Monoclinic HfTa6Mo2 from first principles

The starting structure is a calculated one from the Alexandria database (agm005739172).

Structure relaxed by r2SCAN in our DFT code. Also run on that structure: the hybrid HSE06 (our DFT code). Relaxed separately: PBEsol (our DFT code) and the machine-learned potential PET-OMAD-S.

Computing times, on virtual CPUs of a shared AMD EPYC server
Method | k-points | One run
r2SCAN (our DFT code) | 11×11×4 | 1.8 min on 2 CPUs
r2SCAN (VASP) | 11×11×4 | not given
PBEsol (our DFT code) | 11×11×4 | 1.8 min on 1 CPU
r2SCAN+SOC (our DFT code) | 11×11×4 | 3.3 min on 4 CPUs
SCAN+rVV10 (VASP) | 11×11×4 | not given
HSE06 (our DFT code) | 10×10×4 | 2.8 min on 12 CPUs
PET-OMAD-S | n/a | under 1 s on 1 CPU
One run is the wall time to compute the 9-atom cell from scratch, at fixed geometry with those k-points, plus any analysis of its bands, orbitals and charges, which differs between methods.

HSE06 tends to make a metal's bands too wide and its moments too large, so a GGA is often nearer to measurement. The density of states is a broadened average over interpolated bands, and can be 20% or more from the value at the Fermi level itself.

The crystal is monoclinic, C2/m (No. 12), with a = 10.455 Å, b = 3.249 Å, c = 9.984 Å, β = 108.8°. Its sites are Mo 4i (0.6690, 0, 0.228); Hf 2a (0, 0, 0); Ta 4i (0.0091, 0, 0.332), 4i (0.3212, 0, 0.120), 4i (0.3309, 0, 0.436).

Property | Method and value
Formation energy (eV/atom) | r2SCAN gives −0.079, PBEsol gives −0.073, PET-OMAD-S gives −0.083
Volume per atom (Å³) | r2SCAN gives 17.84, PBEsol gives 17.44, PET-OMAD-S gives 17.44
Bulk modulus (GPa) | PBEsol gives 203, PET-OMAD-S gives 176
Density of states at E_F (states/eV per atom) | r2SCAN gives 0.94, HSE06 gives 0.77, PBEsol gives 1.01
Shear modulus (GPa) | PBEsol gives 72, PET-OMAD-S gives 53
Debye temperature from elasticity (K) | PBEsol gives 279, PET-OMAD-S gives 239
Highest phonon at Γ (cm⁻¹) | PBEsol gives 199, PET-OMAD-S gives 202

It has no band gap in r2SCAN, and the states at the Fermi level are mainly Ta d. It has none in HSE06 either.

At 0 K, PBEsol finds no imaginary vibration at the zone centre.